Orthorhombic MnPdCoNi5 from first principles

This crystal was built from FePdNi6 (P-6m2) by replacing Fe by Mn, then replacing 16.7% of the Ni by Co in an ordered pattern.

Method
We optimised the atoms and lattice with plane-wave r2SCAN in VASP, keeping the symmetry. For comparison we relaxed it with PBEsol (GPAW) and the machine-learned potential PET-OMat-S.

Computing times, on virtual CPUs of a shared AMD EPYC server
Method | k-points | One run
r2SCAN (VASP) | 9×9×9 | not given
PBEsol (GPAW) | 9×9×9 | 9.9 min on 8 CPUs
PET-OMat-S | n/a | under 1 s on 1 CPU
One run is the wall time to compute the 8-atom cell from scratch, at fixed geometry with those k-points, plus any analysis of its bands, orbitals and charges, which differs between methods.

r2SCAN tends to overstate a metal's moments. The formation energy's elemental references include antiferromagnetic fcc Mn. The spins were started parallel, and another order may lie lower.

Structure
The crystal is orthorhombic (Amm2). Its primitive cell in JSON:
{"lattice_angstrom": [[5.0872, 0.0028, 0.0], [-2.5412, 4.407, 0.0], [0.0, 0.0, 4.1265]], "species": ["Mn", "Co", "Ni", "Ni", "Ni", "Ni", "Ni", "Pd"], "fractional": [[0.9996, 0.0004, 0.0], [0.5036, 0.4964, 0.0], [0.9915, 0.496, 0.0], [0.504, 0.0085, 0.0], [0.8281, 0.1719, 0.5], [0.3422, 0.1697, 0.5], [0.8303, 0.6579, 0.5], [0.3341, 0.6659, 0.5]]}

Properties
Formation energy (eV/atom): r2SCAN gives −0.044, PBEsol gives 0.021, PET-OMat-S gives −0.009
Spin moment per atom (μB): r2SCAN gives 1.19, PBEsol gives 1.06
Volume per atom (Å³): r2SCAN gives 11.57, PBEsol gives 11.27, PET-OMat-S gives 11.68
Bulk modulus (GPa): PET-OMat-S gives 182

It has no band gap in r2SCAN, and the states at the Fermi level are mainly Ni d.

Stability
At 0 K, PET-OMat-S finds no imaginary vibration in a supercell of 64 atoms. Its r2SCAN energy of mixing from MnPdNi6 and MnPdCo6 in the P-6m2 structure is −5 meV/atom.